Crystal record: AuZn2Pb (P4/mmm)

AuZn2Pb was built from AuZn2Ga (P4/mmm) by replacing Ga by Pb.

Method
We optimised the atoms and lattice with plane-wave r2SCAN in VASP, keeping the symmetry. We then ran the hybrid HSE06 (VASP) on the result. For comparison we relaxed it with PBEsol (VASP) and the machine-learned potential PET-OMAD-S.

Computing times, on virtual CPUs of a shared Intel Xeon server
Method | k-points | One run
r2SCAN (VASP) | 11×11×8 | 3.9 min on 2 CPUs
PBEsol (VASP) | 11×11×8 | 72 s on 1 CPU
TASK (VASP) | 11×11×8 | 7.8 min on 1 CPU
SCAN (VASP) | 11×11×8 | 2.8 min on 4 CPUs
HSE06 (VASP) | 10×10×6 | 22 min on 16 CPUs
PET-OMAD-S | n/a | under 1 s on 1 CPU
One run is the wall time to compute the 4-atom cell from scratch, at fixed geometry with those k-points, plus any analysis of its bands, orbitals and charges, which differs between methods. HSE06 (VASP) takes its exact exchange from every second k-point along each axis.

The cell's proportions changed by 57% as it relaxed. A machine-learned potential finds that this structure, once disturbed, distorts and gains at least 66 meV per atom. Optical values are for the mean permittivity over polarisations, from direct transitions, broadened by 0.1 eV or more, and lack excitons, local fields and phonons. They have a k-mesh of their own (28×28×20), which can leave them a few per cent off. Free electrons have Gaussian fillings of 0.2 eV here, and an assumed damping of 0.1 eV. In tests on known metals, the reflectance of orange or red light was typically 5 points off, but up to 30 in coloured ones such as copper and gold. In tests on known crystals, the index and extinction at 193 nm were typically 0.1 off, and at times 0.6. The Fermi velocity is from interpolated bands, which at times puts it 10 to 20% too low. HSE06 tends to make a metal's bands too wide and its moments too large, so a GGA is often nearer to measurement. The density of states is a broadened average over interpolated bands, and can be 20% or more from the value at the Fermi level itself.

Structure
{"space_group": "P4/mmm (No. 123)", "abc_angstrom": [3.235, 3.235, 7.581], "angles": [90, 90, 90], "sites": [["Zn", "2h", 0.5, 0.5, 0.1915], ["Pb", "1b", 0, 0, 0.5], ["Au", "1a", 0, 0, 0]]}

Properties
Property | Method and value
Formation energy (eV/atom) | r2SCAN gives 0.038, PBEsol gives 0.026, PET-OMAD-S gives 0.005
Volume per atom (Å³) | r2SCAN gives 19.83, PBEsol gives 19.29, PET-OMAD-S gives 19.10
Reflectance at 589 nm (%) | r2SCAN gives 85.5, PBEsol gives 85.8
Refractive index at 589 nm | r2SCAN gives 1.40, PBEsol gives 1.33
Extinction coefficient at 193 nm | r2SCAN gives 1.81, PBEsol gives 1.77
Bulk modulus (GPa) | PET-OMAD-S gives 71
Density of states at E_F (states/eV per atom) | r2SCAN gives 0.35, HSE06 gives 0.30, PBEsol gives 0.37
Highest phonon at Γ (cm⁻¹) | PBEsol gives 141, PET-OMAD-S gives 151
Mean Fermi velocity (10⁵ m/s) | r2SCAN gives 10.8, HSE06 gives 12.1, PBEsol gives 10.4

It has no band gap in r2SCAN. It has none in HSE06 either.

Stability
At 0 K, PBEsol finds almost no stiffness against one strain. In r2SCAN it is unstable against its elements.